TaNbN2 (Fmmm)

This crystal was built from NbO (Pm-3m) by replacing O by N, then replacing 50% of the Nb by Ta in an ordered pattern.

Method
Our DFT code relaxed the cell in r2SCAN, with our DFT code's soft PAW datasets, plane waves to 500 eV, Gaussian smearing of 0.1 eV. A copy was also relaxed with the hybrid HSE06 (our DFT code), PBEsol (our DFT code) and the machine-learned potential PET-OMAD-S.

Computing times, on virtual CPUs of a shared AMD EPYC server
Method | k-points | One run
r2SCAN (our DFT code) | 8×8×8 | 2 min on 1 CPU
PBEsol (our DFT code) | 8×8×8 | 70 s on 1 CPU
MS0 (VASP) | 8×8×8 | not given
r2SCAN+SOC (our DFT code) | 8×8×8 | 2.5 min on 2 CPUs
HSE06 (our DFT code) | 8×8×8 | 96 s on 12 CPUs
PET-OMAD-S | n/a | under 1 s on 1 CPU
One run is the wall time to compute the 12-atom cell from scratch, at fixed geometry with those k-points, plus any analysis of its bands, orbitals and charges, which differs between methods.

HSE06 tends to make a metal's bands too wide and its moments too large, so a GGA is often nearer to measurement. The density of states is a broadened average over interpolated bands, and can be 20% or more from the value at the Fermi level itself.

Properties
Property | r2SCAN | HSE06 | PBEsol | PET-OMAD-S
Formation energy (eV/atom) | −0.789 | −0.680 | −0.782 | −0.858
Volume per atom (Å³) | 12.70 | 12.58 | 12.50 | 12.46
Bulk modulus (GPa) | n/a | n/a | 282 | 278
Density of states within 0.4 eV of E_F (states/eV per atom) | 0.62 | 0.42 | 0.67 | n/a
Shear modulus (GPa) | n/a | n/a | 75 | 157
Debye temperature from elasticity (K) | n/a | n/a | 396 | 563

It has no band gap in r2SCAN, and the states at the Fermi level are mainly Nb d, Ta d and N p. It has none in HSE06 either.

Stability
At 0 K, r2SCAN finds it unstable, with imaginary vibration at the zone centre (down to 136i cm⁻¹).

Structure
The crystal is orthorhombic (Fmmm). Its primitive cell in extended XYZ format, in Å:
12
Lattice="4.3158 0 4.1494 0 4.2542 4.1494 0 -4.2542 4.1494" pbc="T T T"
N 2.158 0 8.307
N 2.158 0 4.142
N 0 -2.127 4.149
N 0 2.127 4.149
N 0.013 0 2.075
N 4.303 0 10.373
Ta 0 2.127 2.075
Ta 0 -2.127 2.075
Ta 2.158 0 2.075
Nb 2.158 0 6.224
Nb 2.158 -2.127 4.149
Nb 2.158 2.127 4.149